Crystal record: AgSbS (C2/m)

AgSbS was built from AgSbTe (C2/m) by replacing Te by S.

r2SCAN: meta-GGA DFT, gave the structure
HSE06: hybrid DFT, relaxed for itself
PBEsol: plane-wave DFT, relaxed for itself
r2SCAN+D4+SOC: meta-GGA DFT, relaxed for itself

Computing times, on virtual CPUs of a shared AMD EPYC server
Method | k-points | One run
r2SCAN | 10×10×4 | 77 s on 1 CPU
PBEsol | 10×10×4 | 47 s on 1 CPU
r2SCAN+D4+SOC | 10×10×4 | 71 s on 2 CPUs
HSE06 | 10×10×4 | 50 s on 8 CPUs
One run is the wall time to compute the 6-atom cell from scratch, at fixed geometry with those k-points, plus any analysis of its bands, orbitals and charges, which differs between methods.

The formation energy's elemental references include the S8 molecule.

The crystal is monoclinic (C2/m). Its primitive cell in extended XYZ format, in Å:
6
Lattice="3.8924 -2.202 -0.0528 3.8924 2.202 -0.0528 -0.1716 0 8.6402" pbc="T T T"
Ag 1.391 0 0.659
Ag 6.222 0 7.875
Sb 1.297 0 5.097
Sb 6.316 0 3.438
S 2.965 0 6.961
S 4.648 0 1.574

Property | Method and value
Band gap (eV) | r2SCAN gives 0.12, HSE06 gives 0.29, PBEsol gives 0.00, r2SCAN+D4+SOC gives 0.10
Formation energy (eV/atom) | r2SCAN gives −0.065, HSE06 gives −0.048, PBEsol gives −0.006, r2SCAN+D4+SOC gives −0.085
Volume per atom (Å³) | r2SCAN gives 24.68, HSE06 gives 25.56, PBEsol gives 22.68, r2SCAN+D4+SOC gives 23.80
Bulk modulus (GPa) | PBEsol gives 40
Shear modulus (GPa) | PBEsol gives 16
Debye temperature from elasticity (K) | PBEsol gives 187
Highest TO phonon at Γ (cm⁻¹) | r2SCAN gives 294, PBEsol gives 258

At 0 K, r2SCAN finds no imaginary vibration at the zone centre, though the machine-learned potential PET-OMat-S finds a vibration that is very soft or unstable.